Orthorhombic Eu2CuAu3Ge4 from first principles

This crystal was derived from EuCu2Ge2 (I4/mmm) by replacing 75% of the Cu by Au in an ordered pattern.

Method
The geometry is from PBEsol (VASP, 500 eV cutoff) under symmetry constraints. Values from the machine-learned potential SevenNet-l3i5 follow a separate relaxation.

Computing times, on virtual CPUs of a shared Intel Xeon server
Method | k-points | One run
PBEsol (VASP) | 6×6×6 | 8.8 min on 16 CPUs
SevenNet-l3i5 | n/a | under 1 s on 1 CPU
One run is the wall time to compute the 10-atom cell from scratch, at fixed geometry with those k-points, plus any analysis of its bands, orbitals and charges, which differs between methods.

PBEsol: Without U the 4f levels lie too near the Fermi level. The density of states is a broadened average over interpolated bands, and can be 20% or more from the value at the Fermi level itself. The spins were started parallel, and another order may lie lower.

Properties
Formation energy (eV/atom): PBEsol gives −0.551, SevenNet-l3i5 gives −0.487
Spin moment per atom (μB): PBEsol gives 1.36
Volume per atom (Å³): PBEsol gives 19.32, SevenNet-l3i5 gives 20.59
Density of states within 0.4 eV of E_F (states/eV per atom): PBEsol gives 1.57

It has no band gap in PBEsol, and the states at the Fermi level are mainly Eu f.

Stability
At 0 K, SevenNet-l3i5 finds a vibration that is very soft or unstable.

Structure
The crystal is orthorhombic (C222). Its primitive cell in fractional coordinates:
a, b, c = 6.109, 6.099, 6.019 Å; α, β, γ = 90°, 120.49°, 90°
Au 0 0.75 0.5
Au 0.5 0.75 0.5
Au 0 0.25 0.5
Cu 0.5 0.25 0.5
Ge 0.1284 0.489 0.2352
Ge 0.6068 0.011 0.2352
Ge 0.3932 0.011 0.7648
Ge 0.8716 0.489 0.7648
Eu 0 0.9967 0
Eu 0.5 0.5033 0